Ta2V3Re (R-3m)

Ta2V3Re was modelled from Zr2V3Cr (R-3m) by replacing Zr by Ta, then replacing Cr by Re.

Method
Our DFT code relaxed the cell in r2SCAN, with our DFT code's soft PAW datasets, plane waves to 500 eV, Gaussian smearing of 0.1 eV. A copy was also relaxed with the hybrid HSE06 (our DFT code), PBEsol (our DFT code) and the machine-learned potential PET-OMat-S.

Computing times, on virtual CPUs of a shared Intel Xeon server
Method | k-points | One run
r2SCAN (our DFT code) | 9×9×9 | 1.8 min on 1 CPU
r2SCAN (VASP) | 9×9×9 | not given
PBEsol (our DFT code) | 9×9×9 | 2.7 min on 1 CPU
MS-PBEl (VASP) | 9×9×9 | not given
r2SCAN (our DFT code, second run) | 9×9×9 | 2.1 min on 1 CPU
HSE06 (our DFT code) | 7×7×7 | 2.5 min on 4 CPUs
HSE12s (our DFT code) | 7×7×7 | 2.2 min on 4 CPUs
PET-OMat-S | n/a | under 1 s on 1 CPU
PBEsol+DMFT (w2dynamics) | 10×10×10 | not given
One run is the wall time to compute the 6-atom cell from scratch, at fixed geometry with those k-points, plus any analysis of its bands, orbitals and charges, which differs between methods. DMFT's k-points and times are for primitive cells, which can have fewer atoms, and one run covers its bands and all the iterations of its loop.

HSE06 tends to make a metal's bands too wide and its moments too large, so a GGA is often nearer to measurement. The density of states is a broadened average over interpolated bands, and can be 20% or more from the value at the Fermi level itself.

Properties
Property | Method and value
Formation energy (eV/atom) | r2SCAN gives −0.334, HSE06 gives −0.416, PBEsol gives −0.285, PET-OMat-S gives −0.291
Volume per atom (Å³) | r2SCAN gives 15.24, HSE06 gives 15.12, PBEsol gives 14.97, PET-OMat-S gives 15.46
Bulk modulus (GPa) | HSE06 gives 254, PBEsol gives 245, PET-OMat-S gives 224
Density of states at E_F (states/eV per atom) | r2SCAN gives 0.42, HSE06 gives 0.32, PBEsol gives 0.45
Shear modulus (GPa) | HSE06 gives 113, PBEsol gives 103, PET-OMat-S gives 93
Debye temperature from elasticity (K) | HSE06 gives 400, PBEsol gives 382, PET-OMat-S gives 364
Highest phonon at Γ (cm⁻¹) | r2SCAN gives 423, HSE06 gives 429, PBEsol gives 425, PET-OMat-S gives 408

It has no band gap in r2SCAN, and the states at the Fermi level are mainly V d. It has none in HSE06 or HSE12s either. Dynamical mean-field theory (PBEsol+DMFT in w2dynamics; U = 4.9 eV and J = 0.64 eV on V d) describes the paramagnet at 600 K. Such results depend on U and J. The paramagnet is a Fermi liquid. It has a mass enhancement of 1.1 and no large unscreened d moment.

Stability
At 0 K, r2SCAN finds no imaginary vibration at the zone centre.

Structure
The crystal is trigonal, R-3m (No. 166, hexagonal axes), with a = 5.060 Å, c = 12.373 Å. Its sites are V 9d (0, 1/2, 1/2); Re 3a (0, 0, 0); Ta 6c (0, 0, 0.3749).